NbCrN2 (P3m1)

This crystal was derived from NbMoN2 (P3m1; itself made from NbN by substitution) by replacing Mo by Cr.

Method
Structure relaxed by PBEsol in the program VASP. Relaxed separately: the machine-learned potential MACE-MPA-0.

Computing times, on virtual CPUs of a shared server
Method | k-points | One run
PBEsol (VASP) | 13×13×6 | 3.3 min on 1 CPU
MACE-MPA-0 | n/a | under 1 s on 1 CPU
One run is the wall time to compute the 4-atom cell from scratch, at fixed geometry with those k-points, plus any analysis of its bands, orbitals and charges, which differs between methods.

The density of states is a broadened average over interpolated bands, and can be 20% or more from the value at the Fermi level itself. The Fermi velocity is from interpolated bands, which at times puts it 10 to 20% too low. Bulk NbCrN2 was computed with parallel spins. At its relaxed geometry under PBEsol, the lower of two antiparallel starts ends within 15 meV per magnetic atom, so the true order is left open.

Properties
Property | PBEsol | MACE-MPA-0
Formation energy (eV/atom) | −0.720 | −0.631
Spin moment per atom (μB) | 0.31 | n/a
Volume per atom (Å³) | 11.40 | 11.42
Bulk modulus (GPa) | n/a | 182
Density of states at E_F (states/eV per atom) | 0.54 | n/a
Mean Fermi velocity (10⁵ m/s) | 3.4 | n/a

It has no band gap in PBEsol, and the states at the Fermi level are mainly Cr d and Nb d.

Stability
At 0 K, MACE-MPA-0 finds no imaginary vibration in a supercell of 32 atoms.

Structure
The crystal is trigonal (P3m1). Its primitive cell in extended XYZ format, in Å:
4
Lattice="3.1303 0 0 -1.5651 2.7109 0 0 0 5.3728" pbc="T T T"
N 0 1.807 2.213
N 1.565 0.904 4.511
Nb 0 1.807 0.187
Cr 1.565 0.904 2.599